Relaxed structures: MoTe2

Sheets with different numbers of (001) layers were taken from layered MoTe2, stacked as in the bulk. Each sheet stands free in vacuum, and its atoms and in-plane lattice relaxed.

MoTe2 (P21/m), relaxed in PBE+D3(BJ) (GPAW):
{"group": "P2_1/m", "cell": {"a": 6.331, "b": 3.461, "c": 13.197, "beta": 94.12}, "sites": [["Mo", "2e", 0.1829, 0.25, 0.008], ["Mo", "2e", 0.3191, 0.75, 0.5063], ["Te", "2e", 0.0534, 0.25, 0.3926], ["Te", "2e", 0.0958, 0.75, 0.1561], ["Te", "2e", 0.4116, 0.75, 0.893], ["Te", "2e", 0.4435, 0.25, 0.6554]]}

MoTe2 (P21/m), relaxed in r2SCAN+rVV10 (VASP):
{"group": "P2_1/m", "cell": {"a": 6.333, "b": 3.503, "c": 14.143, "beta": 92.92}, "sites": [["Mo", "2e", 0.1808, 0.25, 0.0074], ["Mo", "2e", 0.3209, 0.75, 0.5068], ["Te", "2e", 0.0605, 0.25, 0.3976], ["Te", "2e", 0.0938, 0.75, 0.1455], ["Te", "2e", 0.4149, 0.75, 0.8978], ["Te", "2e", 0.4363, 0.25, 0.6453]]}

A sheet of MoTe2 (P21/m), 1 layer, relaxed in PBE+D3(BJ) (GPAW):
6
Lattice="3.359 0 0 0 6.3468 0 0 0 17.1249" pbc="T T F"
Te 2.519 0.486 6.499
Te 0.84 3.597 7.06
Mo 0.84 1.167 8.484
Mo 2.519 5.18 8.641
Te 2.519 2.75 10.065
Te 0.84 5.86 10.626

A sheet of MoTe2 (P21/m), 2 layers, relaxed in PBE+D3(BJ) (GPAW):
12
Lattice="3.4373 0 0 0 6.3124 0 0 0 23.7328" pbc="T T F"
Te 2.578 0.484 6.508
Te 0.859 3.608 7.09
Mo 0.859 1.149 8.472
Mo 2.578 5.166 8.668
Te 2.578 2.712 9.985
Te 0.859 5.849 10.628
Te 0.859 3.113 13.119
Te 2.578 0.021 13.752
Mo 2.578 2.464 15.085
Mo 0.859 4.763 15.26
Te 0.859 0.9 16.651
Te 2.578 4.107 17.23

A sheet of MoTe2 (P21/m), 3 layers, relaxed in PBE+D3(BJ) (GPAW):
18
Lattice="3.4418 0 0 0 6.3173 0 0 0 30.3578" pbc="T T F"
Te 2.581 0.483 6.497
Te 0.86 3.61 7.08
Mo 0.86 1.151 8.458
Mo 2.581 5.169 8.656
Te 2.581 2.713 9.974
Te 0.86 5.854 10.615
Te 0.86 3.124 13.125
Te 2.581 0.025 13.758
Mo 2.581 2.473 15.093
Mo 0.86 4.769 15.265
Te 0.86 0.901 16.6
Te 2.581 4.119 17.233
Te 2.581 1.389 19.743
Te 0.86 4.529 20.384
Mo 0.86 2.073 21.701
Mo 2.581 6.092 21.899
Te 2.581 3.632 23.278
Te 0.86 0.443 23.86

A sheet of MoTe2 (P21/m), 3 layers, relaxed in r2SCAN+rVV10 (VASP):
18
Lattice="3.4793 0 0 0 6.3284 0 0 0 30.3578" pbc="T T F"
Te 2.609 0.536 5.971
Te 0.87 3.653 6.546
Mo 0.87 1.179 7.924
Mo 2.609 5.22 8.123
Te 2.609 2.743 9.484
Te 0.87 5.869 10.08
Te 0.87 3.119 13.124
Te 2.609 0.013 13.714
Mo 2.609 2.486 15.083
Mo 0.87 4.769 15.275
Te 0.87 0.914 16.644
Te 2.609 4.136 17.234
Te 2.609 1.386 20.278
Te 0.87 4.512 20.873
Mo 0.87 2.035 22.235
Mo 2.609 6.076 22.433
Te 2.609 3.602 23.811
Te 0.87 0.391 24.387
